Relaxed structures: CoSi

In CoSi, one Si atom in 16 was replaced by Mn or Cu. All runs used one cell of 32 atoms, in which the atoms and the lattice relaxed.

Mn substituting for Si in CoSi (Pm-3m), 1 in 16, spin-polarized, relaxed in PBEsol:
{"group": "Fm-3m", "cell": {"a": 11.03}, "sites": [["Co", "32f", 0.1242, 0.1242, 0.1242], ["Co", "32f", 0.1294, 0.1294, 0.3706], ["Mn", "4b", 0, 0, 0.5], ["Si", "4a", 0, 0, 0], ["Si", "8c", 0.25, 0.25, 0.25], ["Si", "24d", 0, 0.25, 0.25], ["Si", "24e", 0, 0, 0.2545]]}

Cu substituting for Si in CoSi (Pm-3m), 1 in 16, spin-polarized, relaxed in PBEsol:
{"group": "Fm-3m", "cell": {"a": 11.009}, "sites": [["Co", "32f", 0.1236, 0.1236, 0.1236], ["Co", "32f", 0.1305, 0.1305, 0.3695], ["Cu", "4b", 0, 0, 0.5], ["Si", "4a", 0, 0, 0], ["Si", "8c", 0.25, 0.25, 0.25], ["Si", "24d", 0, 0.25, 0.25], ["Si", "24e", 0, 0, 0.2564]]}
